Relaxed structures: CuAl4

Films of CuAl4 with (001) faces were cut to different thicknesses. Each has the bulk's composition, and bare surfaces. The in-plane lattice was held at the bulk's, and all atoms relaxed.

The (001) surface of CuAl4 (I4/m), 3.9 Å film, relaxed in PBEsol (GPAW):
10
Lattice="6.194 0 0 0 6.194 0 0 0 14.9688" pbc="T T F"
Al 4.056 0.96 6.424
Al 0.96 2.138 6.424
Al 5.234 4.056 6.424
Al 2.138 5.234 6.424
Cu 0 0 7.484
Cu 3.097 3.097 7.485
Al 2.137 0.959 8.545
Al 5.235 2.137 8.545
Al 0.959 4.057 8.545
Al 4.057 5.235 8.545

The (001) surface of CuAl4 (I4/m), 5.9 Å film, relaxed in PBEsol (GPAW):
15
Lattice="6.194 0 0 0 6.194 0 0 0 16.9377" pbc="T T F"
Al 4.312 0.788 6.349
Al 0.788 1.882 6.349
Al 5.406 4.312 6.349
Al 1.882 5.406 6.349
Cu 3.097 3.097 7.081
Cu 0 0 8.469
Al 2.354 1.105 8.469
Al 5.089 2.354 8.469
Al 1.105 3.84 8.469
Al 3.84 5.089 8.469
Cu 3.097 3.097 9.857
Al 4.312 0.788 10.589
Al 0.788 1.882 10.589
Al 5.406 4.312 10.589
Al 1.882 5.406 10.589

The (001) surface of CuAl4 (I4/m), 7.9 Å film, relaxed in PBEsol (GPAW):
20
Lattice="6.194 0 0 0 6.194 0 0 0 18.9065" pbc="T T F"
Al 4.291 0.779 6.282
Al 0.779 1.903 6.282
Al 5.415 4.291 6.282
Al 1.903 5.415 6.282
Cu 3.097 3.097 6.942
Al 2.359 1.151 8.409
Al 5.043 2.359 8.409
Al 1.151 3.835 8.409
Al 3.835 5.043 8.409
Cu 0 0 8.742
Cu 3.097 3.097 10.164
Al 4.248 0.738 10.498
Al 0.738 1.946 10.498
Al 5.456 4.248 10.498
Al 1.946 5.456 10.498
Cu 0 0 11.964
Al 2.318 1.194 12.625
Al 5 2.318 12.625
Al 1.194 3.876 12.625
Al 3.876 5 12.625
